Tetragonal Ce2S2Te from first principles

This crystal was built from Pr2O2Te (I4/mmm) by replacing O by S, then replacing Pr by Ce.

PBEsol: plane-wave DFT (VASP), gave the structure
r2SCAN+SOC: meta-GGA DFT (VASP), at the PBEsol geometry
MACE-MPA-0: machine-learned potential, relaxed for itself

Computing times, on virtual CPUs of a shared AMD EPYC server
Method | k-points | One run
PBEsol (VASP) | 9×9×9 | 5.6 min on 4 CPUs
r2SCAN+SOC (VASP) | 9×9×9 | 6.7 min on 16 CPUs
HSE06 (VASP) | 8×8×8 | 88 min on 16 CPUs
MACE-MPA-0 | n/a | under 1 s on 1 CPU
One run is the wall time to compute the 5-atom cell from scratch, at fixed geometry with those k-points, plus any analysis of its bands, orbitals and charges, which differs between methods. HSE06 (VASP) takes its exact exchange from every second k-point along each axis.

A machine-learned potential finds that this structure, once disturbed, distorts and gains at least 156 meV per atom. The formation energy's elemental references include the S8 molecule. PBEsol: Without U the 4f levels lie too near the Fermi level. r2SCAN+SOC: Without U the 4f levels lie too near the Fermi level; the spins' axis needn't be the easy one; such a functional's orbital moments tend to be too small, by 30 to 50% in metallic Fe and Co and several times over in CoO; the orbital moments and any gap depend on which of an open shell's states the run finds, which needn't be the lowest. Bulk Ce2S2Te was computed with parallel spins. At its relaxed geometry under PBEsol, one antiparallel start ends about 65 meV per magnetic atom higher, and no other order was tried.

data_Ce2S2Te
_symmetry_space_group_name_H-M 'I4/mmm'
_symmetry_Int_Tables_number 139
_cell_length_a 4.421
_cell_length_b 4.421
_cell_length_c 13.544
_cell_angle_alpha 90
_cell_angle_beta 90
_cell_angle_gamma 90
loop_
_atom_site_label
_atom_site_fract_x
_atom_site_fract_y
_atom_site_fract_z
S1 0 0.5 0.25
Te1 0 0 0
Ce1 0 0 0.3655

At 0 K, MACE-MPA-0 finds a vibration that is very soft or unstable.

Property | PBEsol | r2SCAN+SOC | MACE-MPA-0
Formation energy (eV/atom) | −1.573 | n/a | −1.636
Spin moment per atom (μB) | 0.40 | 0.39 | n/a
Volume per atom (Å³) | 26.47 | n/a | 28.48
Bulk modulus (GPa) | n/a | n/a | 38

It has no band gap in PBEsol, and the states at the Fermi level are mainly Ce f.